Crystal record: TaWCo2 (P21/m)

TaWCo2 was derived from TaNbCo2 (P21/m) by replacing Nb by W.

VASP relaxed the cell in r2SCAN, with PBE PAW potentials (Co, Ta_pv, W_sv), a 500 eV cutoff, Gaussian smearing of 0.1 eV. A copy was also relaxed with PBEsol (VASP).

Computing times, on virtual CPUs of a shared Intel Xeon server
Method | k-points | One run
r2SCAN (VASP) | 8×10×7 | not given
r2SCAN (GPAW) | 8×10×7 | 15 min on 8 CPUs
PBEsol (VASP) | 8×10×7 | not given
mTASK (VASP) | 8×10×7 | not given
SCAN+rVV10 (VASP) | 8×10×7 | not given
One run is the wall time to compute the 8-atom cell from scratch, at fixed geometry with those k-points, plus any analysis of its bands, orbitals and charges, which differs between methods.

The properties listed below are for a state with no moment on Co. The density of states is a broadened average over interpolated bands, and can be 20% or more from the value at the Fermi level itself.

The crystal is monoclinic (P21/m). Its primitive cell in POSCAR format:
TaWCo2
1.0
4.8898 0 0.107
0 4.182 0
-1.6994 0 5.2474
Co W Ta
4 2 2
Direct
0.6697 0.75 0.2825
0.3303 0.25 0.7175
0.6773 0.75 0.8055
0.3227 0.25 0.1945
0.1973 0.75 0.9225
0.8027 0.25 0.0775
0.2113 0.75 0.4276
0.7887 0.25 0.5724

Method | Formation energy (eV/atom) | Volume per atom (Å³) | Density of states at E_F (states/eV per atom)
r2SCAN | 0.091 | 13.51 | 0.77
PBEsol | −0.056 | 13.32 | 0.86

It has no band gap in r2SCAN, and the states at the Fermi level are mainly Co d and W d. The machine-learned potential MACE-MPA-0 has no result, as it relaxes the crystal to another structure.

In r2SCAN it is unstable against its elements.